Relaxed structures: CaAgGaSb2

Films of CaAgGaSb2 with (11-20) faces were cut to different thicknesses. Each has the bulk's composition, and bare surfaces. Indices refer to the conventional cell of the ordered crystal (P3m1). The in-plane lattice was held at the bulk's, and all atoms relaxed.

The (11-20) surface of CaAgGaSb2 (P3m1), 4.5 Å film, relaxed in PBEsol (GPAW):
10
Lattice="7.363 0 0 0 7.8293 0 0 0 15.2635" pbc="T T F"
Sb 5.406 1.282 5.963
Sb 1.822 6.494 6.475
Ca 7.16 4.076 6.936
Ga 2.984 1.061 6.952
Ag 4.718 6.661 7.05
Ag 4.718 2.746 8.214
Ca 7.16 0.162 8.327
Ga 2.984 4.975 8.312
Sb 1.822 2.579 8.788
Sb 5.406 5.196 9.3

The (11-20) surface of CaAgGaSb2 (P3m1), 6.8 Å film, relaxed in PBEsol (GPAW):
15
Lattice="7.363 0 0 0 7.8293 0 0 0 17.5271" pbc="T T F"
Sb 5.526 1.305 6.116
Sb 1.793 6.645 6.44
Ca 7.251 3.979 6.629
Ga 3.024 1.17 6.822
Ag 4.588 6.715 6.985
Ag 4.864 2.138 8.764
Sb 1.833 2.755 8.764
Sb 5.403 4.89 8.764
Ga 2.629 5.488 8.764
Ca 7.175 7.739 8.764
Ag 4.588 6.715 10.542
Ga 3.024 1.17 10.706
Ca 7.251 3.979 10.898
Sb 1.793 6.645 11.087
Sb 5.526 1.305 11.411

The (11-20) surface of CaAgGaSb2 (P3m1), 9.1 Å film, relaxed in PBEsol (GPAW):
20
Lattice="7.363 0 0 0 7.8293 0 0 0 19.7906" pbc="T T F"
Sb 5.402 1.383 5.933
Sb 1.876 6.523 6.516
Ca 7.167 4.005 6.717
Ga 3.009 1.121 6.926
Ag 4.705 6.735 6.866
Ca 7.145 0.001 8.534
Ag 4.921 2.427 8.486
Ga 2.757 5.267 8.734
Sb 1.767 2.655 8.792
Sb 5.429 5.115 8.896
Sb 5.429 1.2 10.894
Sb 1.767 6.569 10.999
Ga 2.757 1.352 11.056
Ca 7.145 3.915 11.256
Ag 4.921 6.341 11.305
Ag 4.705 2.821 12.925
Ga 3.009 5.036 12.865
Ca 7.167 0.09 13.074
Sb 1.876 2.609 13.275
Sb 5.402 5.298 13.858
